Relaxed structures: Cd2HgF6

The Cd and Hg atoms of Cd2HgF6 were arranged in different patterns on the sites that they share. All patterns used one cell of 18 atoms with 6 of these sites, and the atoms and the lattice relaxed.

Cd2HgF6 (C2/c), relaxed in LDA (SIESTA):
{"group": "C2/c", "cell": {"a": 6.555, "b": 11.368, "c": 6.567, "beta": 109.42}, "sites": [["Cd", "4e", 0, 0.0834, 0.25], ["Cd", "4e", 0, 0.249, 0.75], ["F", "8f", 0.1184, 0.0833, 0.6228], ["F", "8f", 0.1268, 0.2474, 0.1227], ["F", "8f", 0.1295, 0.4137, 0.6295], ["Hg", "4e", 0, 0.4159, 0.25]]}

Cd2HgF6 (C2/m), relaxed in LDA (SIESTA):
{"group": "C2/m", "cell": {"a": 6.564, "b": 11.37, "c": 6.56, "beta": 109.51}, "sites": [["Cd", "2a", 0, 0, 0], ["Cd", "2d", 0, 0.5, 0.5], ["Cd", "4h", 0, 0.1659, 0.5], ["F", "4i", 0.1255, 0, 0.3765], ["F", "4i", 0.1294, 0.5, 0.8699], ["F", "8j", 0.1202, 0.1635, 0.8699], ["F", "8j", 0.1272, 0.3333, 0.3816], ["Hg", "4g", 0, 0.3333, 0]]}
